Crystal record: Sn2TaGeO8 (Pmm2)

Sn2TaGeO8 was built from Hf2ZrTiO8 (Pmm2; itself made from HfO2 by substitution) by replacing Ti by Ge, then replacing Zr by Ta, then replacing Hf by Sn.

How was it computed?
Structure relaxed by PBEsol in the program VASP. Relaxed separately: the machine-learned potential SevenNet-l3i5.

Computing times, on virtual CPUs of a shared server
Method | k-points | One run
PBEsol (VASP) | 9×9×3 | 3.4 min on 2 CPUs
rSCAN (VASP) | 9×9×3 | 2.2 min on 6 CPUs
SevenNet-l3i5 | n/a | 1 s on 1 CPU
One run is the wall time to compute the 12-atom cell from scratch, at fixed geometry with those k-points, plus any analysis of its bands, orbitals and charges, which differs between methods.

A machine-learned potential finds that this structure, once disturbed, distorts and gains at least 147 meV per atom.

What does the calculation predict?
Property | Method and value
Formation energy (eV/atom) | PBEsol gives −1.856, SevenNet-l3i5 gives −1.743
Volume per atom (Å³) | PBEsol gives 11.08, SevenNet-l3i5 gives 11.70

It has no band gap in PBEsol, and the states at the Fermi level are mainly O p and Ta d.

What is known of its stability?
At 0 K, SevenNet-l3i5 finds it unstable, with imaginary vibration at the zone centre (down to 69i cm⁻¹).

Where are the atoms?
The crystal is orthorhombic, Pmm2 (No. 25), with a = 3.487 Å, b = 3.544 Å, c = 10.760 Å. Its sites are O 1c (1/2, 0, 0.6588), 1b (0, 1/2, 0.5894), 1b (0, 1/2, 0.8469), 1c (1/2, 0, 0.9219), 1c (1/2, 0, 0.1690), 1b (0, 1/2, 0.0927), 1b (0, 1/2, 0.3273), 1c (1/2, 0, 0.3990); Ge 1a (0, 0, 0.9950); Ta 1d (1/2, 1/2, 0.2418); Sn 1d (1/2, 1/2, 0.7546), 1a (0, 0, 0.5037).